Orthorhombic PbSi3Ge4 from first principles

This crystal was derived from SnSi3Ge4 (Pmm2; itself made from SiGe by substitution) by replacing Sn by Pb.

We optimised the atoms and lattice with plane-wave PBEsol in VASP, keeping the symmetry. For comparison we relaxed it with the machine-learned potential PET-OMAD-S.

Computing times, on virtual CPUs of a shared server
Method | k-points | One run
PBEsol (VASP) | 9×4×6 | 2.5 min on 2 CPUs
r2SCAN (VASP) | 9×4×6 | 3.7 min on 1 CPU
PET-OMAD-S | n/a | under 1 s on 1 CPU
One run is the wall time to compute the 8-atom cell from scratch, at fixed geometry with those k-points, plus any analysis of its bands, orbitals and charges, which differs between methods.

The density of states is a broadened average over interpolated bands, and can be 20% or more from the value at the Fermi level itself. The orbitals' densities at the program's own Fermi level add up to more than the PBEsol density of states. Two such values in three are over 10% too low, and some by half.

data_PbSi3Ge4
_symmetry_space_group_name_H-M 'Pmm2'
_symmetry_Int_Tables_number 25
_cell_length_a 4.019
_cell_length_b 8.081
_cell_length_c 5.743
_cell_angle_alpha 90
_cell_angle_beta 90
_cell_angle_gamma 90
loop_
_atom_site_label
_atom_site_fract_x
_atom_site_fract_y
_atom_site_fract_z
Si1 0.5 0.2623 0.5005
Si2 0 0.5 0.0007
Ge1 0.5 0 0.7011
Ge2 0 0.2733 0.2657
Ge3 0.5 0.5 0.7629
Pb1 0 0 0.0029

At 0 K, PET-OMAD-S finds no imaginary vibration in a supercell of 32 atoms. In PBEsol it is unstable against its elements.

Method | Formation energy (eV/atom) | Volume per atom (Å³) | Bulk modulus (GPa) | Density of states at E_F (states/eV per atom)
PBEsol | 0.127 | 23.31 | n/a | 0.07
PET-OMAD-S | 0.119 | 23.35 | 64 | n/a

It has no band gap in PBEsol. The tight-binding model GFN1-xTB has no result, as it failed a test of convergence.